Relaxed structures: Sn2Si7C

Films of Sn2Si7C with (11-20) faces were cut to different thicknesses. Each has the bulk's composition, and bare surfaces. Indices refer to the conventional cell of the ordered crystal (R3m). The in-plane lattice was held at the bulk's, and all atoms relaxed.

Sn2Si7C (R3m), relaxed in LDA (CP2K):
{"group": "R3m", "cell": {"a": 3.812, "c": 47.193}, "sites": [["C", "3a", 0, 0, 0.7462], ["Si", "3a", 0, 0, 0.1481], ["Si", "3a", 0, 0, 0.3071], ["Si", "3a", 0, 0, 0.356], ["Si", "3a", 0, 0, 0.4977], ["Si", "3a", 0, 0, 0.5472], ["Si", "3a", 0, 0, 0.7064], ["Si", "3a", 0, 0, 0.8968], ["Sn", "3a", 0, 0, 0.0937], ["Sn", "3a", 0, 0, 0.9509]]}

The (11-20) surface of Sn2Si7C (R3m), 3.8 Å film, relaxed in r2SCAN (our DFT code):
20
Lattice="16.0865 -0.0089 0 -0.925 6.6304 0 0 0 14.9232" pbc="T T F"
Si 10.471 3.084 6.033
Si 13.791 5.863 6.039
Si 6.94 3.509 6.298
Si -0.186 6.153 6.894
Si 9.96 0.938 7.019
Sn 12.86 3.649 7.026
Si 7.724 5.655 6.979
Si 1.38 4.558 7.061
C 3.14 4.752 7.156
Sn 4.549 3.238 7.342
Sn 4.087 6.553 7.581
C 3.602 1.437 7.767
Sn 13.323 0.333 7.897
Si 1.843 1.242 7.863
Si 8.186 2.34 7.944
Si 9.498 4.253 7.904
Si 0.277 2.837 8.029
Si 7.403 0.194 8.626
Si 14.253 2.548 8.885
Si 10.009 6.4 8.89

The (11-20) surface of Sn2Si7C (R3m), 3.8 Å film, relaxed in PBEsol (our DFT code):
20
Lattice="16.0731 0.0002 0 -0.9205 6.5981 0 0 0 14.9232" pbc="T T F"
Si 10.404 3.095 5.998
Si 13.789 5.861 6.063
Si 6.991 3.463 6.263
Si 9.966 0.939 7
Sn 12.797 3.652 7.02
Si 1.397 4.557 6.953
Si 7.731 5.617 6.963
C 3.163 4.728 7.098
Si -0.219 6.122 7.058
Sn 4.575 3.204 7.29
Sn 4.114 6.504 7.633
C 3.623 1.429 7.825
Sn 13.258 0.353 7.903
Si 0.241 2.823 7.865
Si 9.506 4.238 7.923
Si 1.858 1.258 7.971
Si 8.191 2.318 7.96
Si 7.451 0.164 8.66
Si 14.249 2.562 8.86
Si 9.944 6.394 8.925

The (11-20) surface of Sn2Si7C (R3m), 3.8 Å film, relaxed in LDA (CP2K):
20
Lattice="15.8837 -0.0063 0 -0.9123 6.5395 0 0 0 14.9232" pbc="T T F"
Si 10.308 3.073 6.02
Si 13.629 5.81 6.108
Si 6.87 3.412 6.288
Si 1.39 4.512 6.942
Si 7.619 5.559 6.947
Si 9.84 0.931 7.002
Sn 12.656 3.621 7.014
C 3.134 4.689 7.139
Si -0.208 6.054 7.104
Sn 4.508 3.183 7.304
Sn 4.052 6.452 7.619
C 3.59 1.419 7.784
Si 0.248 2.784 7.819
Sn 13.112 0.351 7.909
Si 9.384 4.201 7.921
Si 1.846 1.242 7.981
Si 8.075 2.289 7.976
Si 7.326 0.142 8.635
Si 14.085 2.54 8.816
Si 9.852 6.343 8.903

The (11-20) surface of Sn2Si7C (R3m), 5.8 Å film, relaxed in r2SCAN (our DFT code):
30
Lattice="16.0865 -0.0089 0 -0.925 6.6304 0 0 0 16.8464" pbc="T T F"
Si 14.043 5.6 5.983
Si 6.866 4.171 6.131
Si 10.439 2.845 6.179
Sn 13.013 3.29 6.631
C 3.625 1.631 6.694
Sn 4.367 3.632 6.808
Si 1.934 1.204 6.948
Si 10.176 0.71 7.116
Si -0.018 5.76 7.149
Si 7.165 6.278 7.133
Sn 4.435 0.434 8.423
Si 6.884 1.119 8.423
Si 14.372 1.977 8.423
Si 0.569 2.4 8.423
Si 7.305 3.483 8.423
Si 9.785 3.474 8.423
Si 1.456 4.483 8.423
C 3.263 4.824 8.423
Si 10.403 5.821 8.423
Sn 12.971 6.046 8.423
Si 10.176 0.71 9.73
Si -0.018 5.76 9.698
Si 7.165 6.278 9.714
Si 1.934 1.204 9.898
Sn 4.367 3.632 10.038
C 3.625 1.631 10.153
Sn 13.013 3.29 10.216
Si 10.439 2.845 10.667
Si 6.866 4.171 10.715
Si 14.043 5.6 10.864

The (11-20) surface of Sn2Si7C (R3m), 5.8 Å film, relaxed in PBEsol (our DFT code):
30
Lattice="16.0731 0.0002 0 -0.9205 6.5981 0 0 0 16.8464" pbc="T T F"
Si 14.008 5.617 5.98
Si 10.381 2.91 6.148
Si 6.92 4.093 6.114
Sn 12.956 3.312 6.645
C 3.642 1.602 6.691
Sn 4.416 3.585 6.829
Si 1.946 1.184 6.979
Si 10.142 0.781 7.129
Si 7.192 6.201 7.137
Si -0.045 5.721 7.163
Sn 4.449 0.419 8.423
Si 6.911 1.097 8.423
Si 14.327 1.993 8.423
Si 0.551 2.388 8.423
Si 9.794 3.444 8.423
Si 7.322 3.472 8.423
Si 1.48 4.461 8.423
C 3.291 4.784 8.423
Si 10.357 5.821 8.423
Sn 12.943 6.032 8.423
Si 10.142 0.781 9.718
Si -0.045 5.721 9.683
Si 7.192 6.201 9.71
Si 1.946 1.184 9.868
Sn 4.416 3.585 10.018
C 3.642 1.602 10.156
Sn 12.956 3.312 10.201
Si 10.381 2.91 10.698
Si 6.92 4.093 10.732
Si 14.008 5.617 10.866

The (11-20) surface of Sn2Si7C (R3m), 5.8 Å film, relaxed in LDA (CP2K):
30
Lattice="15.8837 -0.0063 0 -0.9123 6.5395 0 0 0 16.8464" pbc="T T F"
Si 13.831 5.547 6.013
Si 6.812 4.043 6.149
Si 10.278 2.836 6.181
Sn 12.819 3.253 6.638
C 3.558 1.645 6.788
Sn 4.33 3.59 6.847
Si 1.875 1.199 6.912
Si 10.061 0.711 7.119
Si -0.026 5.668 7.145
Si 7.105 6.144 7.128
Sn 4.408 0.444 8.423
Si 6.831 1.066 8.423
Si 14.147 1.99 8.423
Si 0.545 2.36 8.423
Si 7.254 3.408 8.423
Si 9.703 3.42 8.423
Si 1.45 4.422 8.423
C 3.234 4.785 8.423
Si 10.294 5.748 8.423
Sn 12.819 5.995 8.423
Si 10.061 0.711 9.728
Si -0.026 5.668 9.702
Si 7.105 6.144 9.718
Si 1.875 1.199 9.935
Sn 4.33 3.59 9.999
C 3.558 1.645 10.059
Sn 12.819 3.253 10.209
Si 10.278 2.836 10.665
Si 6.812 4.043 10.697
Si 13.831 5.547 10.833

The (11-20) surface of Sn2Si7C (R3m), 7.7 Å film, relaxed in r2SCAN (our DFT code):
40
Lattice="16.0865 -0.0089 0 -0.925 6.6304 0 0 0 18.7697" pbc="T T F"
Si 14.094 5.617 5.696
Si 10.559 2.835 6.192
Si 6.737 4.091 6.179
Sn 13.124 3.36 6.582
Si 1.858 1.263 6.85
Si 0.066 5.749 6.765
Si 10.18 0.641 6.927
Si 7.198 6.277 6.93
C 3.571 1.715 6.95
Sn 4.268 3.724 7.041
Sn 12.972 6.105 8.139
Si 7.476 3.295 8.319
Si 9.851 3.571 8.336
Sn 4.481 0.483 8.439
Si 14.395 2.003 8.37
Si 0.596 2.39 8.399
Si 10.332 5.895 8.442
Si 7.039 0.963 8.495
Si 1.225 4.643 8.471
C 3.086 4.913 8.467
Si 1.687 1.328 10.298
C 3.549 1.598 10.303
Si 10.794 2.58 10.328
Sn 4.019 3.798 10.331
Si 6.577 4.279 10.275
Si 10.313 0.256 10.433
Si 13.933 5.318 10.4
Si 0.134 5.705 10.371
Si 7.013 6.61 10.45
Sn 13.435 2.79 10.631
Sn 4.73 0.408 11.729
Si 7.661 2.962 11.84
Si 9.717 3.956 11.842
C 3.108 5.03 11.82
Si 1.396 4.579 11.92
Si 0.529 2.434 12.005
Sn 13.587 0.044 12.188
Si 7.2 0.776 12.59
Si 10.096 6.15 12.578
Si 14.557 2.302 13.074

The (11-20) surface of Sn2Si7C (R3m), 7.7 Å film, relaxed in PBEsol (our DFT code):
40
Lattice="16.0731 0.0002 0 -0.9205 6.5981 0 0 0 18.7697" pbc="T T F"
Si 14.092 5.603 5.685
Si 10.507 2.882 6.121
Si 6.766 4.049 6.118
Sn 13.074 3.365 6.593
Si 1.866 1.254 6.872
Si 0.014 5.729 6.868
Si 10.152 0.717 6.97
C 3.587 1.693 6.966
Si 7.236 6.198 6.993
Sn 4.314 3.691 7.059
Sn 12.96 6.081 8.121
Si 7.474 3.288 8.284
Si 9.845 3.557 8.312
Si 14.359 2.013 8.378
Si 0.581 2.373 8.406
Sn 4.493 0.464 8.456
Si 7.051 0.952 8.525
Si 1.246 4.602 8.503
C 3.104 4.876 8.471
Si 10.307 5.894 8.462
Si 6.591 4.251 10.245
Si 1.707 1.303 10.267
C 3.565 1.577 10.299
Si 10.767 2.595 10.308
Sn 4.033 3.763 10.314
Si 13.899 5.312 10.392
Si 0.121 5.672 10.364
Si 10.305 0.258 10.457
Si 7.014 6.587 10.485
Sn 13.421 2.782 10.649
Sn 4.775 0.392 11.711
Si 7.696 2.899 11.777
Si 9.692 4.016 11.8
C 3.127 4.992 11.803
Si 0.474 2.43 11.902
Si 1.405 4.553 11.897
Sn 13.534 0.066 12.177
Si 10.046 6.182 12.649
Si 7.227 0.75 12.652
Si 14.552 2.304 13.084

The (11-20) surface of Sn2Si7C (R3m), 7.7 Å film, relaxed in LDA (CP2K):
40
Lattice="15.8837 -0.0063 0 -0.9123 6.5395 0 0 0 18.7697" pbc="T T F"
Si 13.893 5.557 5.756
Si 10.4 2.837 6.165
Si 6.664 3.994 6.178
Sn 12.933 3.321 6.612
Si 10.058 0.66 6.941
Si 1.825 1.25 6.864
Si 0.037 5.669 6.854
C 3.517 1.706 7.044
Si 7.13 6.153 6.96
Sn 4.237 3.666 7.081
Sn 12.792 6.044 8.159
Si 7.393 3.243 8.315
Si 9.743 3.517 8.329
Si 14.188 1.997 8.384
Si 0.582 2.353 8.413
Sn 4.455 0.466 8.454
Si 6.97 0.93 8.512
Si 1.23 4.569 8.501
C 3.072 4.847 8.476
Si 10.198 5.829 8.462
Si 1.686 1.299 10.269
C 3.528 1.577 10.293
Si 10.655 2.559 10.308
Sn 3.999 3.735 10.316
Si 6.513 4.2 10.257
Si 10.199 0.247 10.441
Si 13.732 5.266 10.386
Si 0.125 5.622 10.357
Si 6.937 6.512 10.455
Sn 13.248 2.774 10.61
Sn 4.693 0.396 11.688
C 3.061 4.975 11.725
Si 7.586 2.883 11.809
Si 9.601 3.93 11.829
Si 0.493 2.399 11.916
Si 1.369 4.519 11.905
Sn 13.389 0.052 12.158
Si 7.121 0.724 12.591
Si 9.944 6.107 12.605
Si 14.349 2.287 13.014
